Computed properties of HfNbAlN3 (P-6)

This crystal was built from TaNbVN3 (P-6; itself made from TaN by substitution) by replacing V by Al, then replacing Ta by Hf.

We optimised the atoms and lattice with plane-wave PBE in GPAW, keeping the symmetry. For comparison we relaxed it with the machine-learned potential MACE-MPA-0.

Computing times, on virtual CPUs of a shared server
Method | k-points | One run
PBE (GPAW) | 9×9×13 | 4 min on 2 CPUs
MACE-MPA-0 | n/a | under 1 s on 1 CPU
One run is the wall time to compute the 6-atom cell from scratch, at fixed geometry with those k-points, plus any analysis of its bands, orbitals and charges, which differs between methods.

The density of states is a broadened average over interpolated bands, and can be 20% or more from the value at the Fermi level itself.

The crystal is hexagonal (P-6). Its primitive cell in extended XYZ format, in Å:
6
Lattice="5.2095 0 0 -2.6048 4.5116 0 0 0 2.96" pbc="T T T"
N 1.918 0.034 0
N 1.675 2.834 0
N 4.221 1.644 0
Al 0 0 0
Nb 2.605 1.504 1.48
Hf 0 3.008 1.48

At 0 K, MACE-MPA-0 finds it unstable, with imaginary vibration in a supercell of 48 atoms (down to 222i cm⁻¹).

Formation energy (eV/atom): PBE gives −1.037, MACE-MPA-0 gives −1.112
Volume per atom (Å³): PBE gives 11.60, MACE-MPA-0 gives 11.43
Bulk modulus (GPa): MACE-MPA-0 gives 214
Density of states at E_F (states/eV per atom): PBE gives 0.50

It has no band gap in PBE, and the states at the Fermi level are mainly Nb d and Hf d.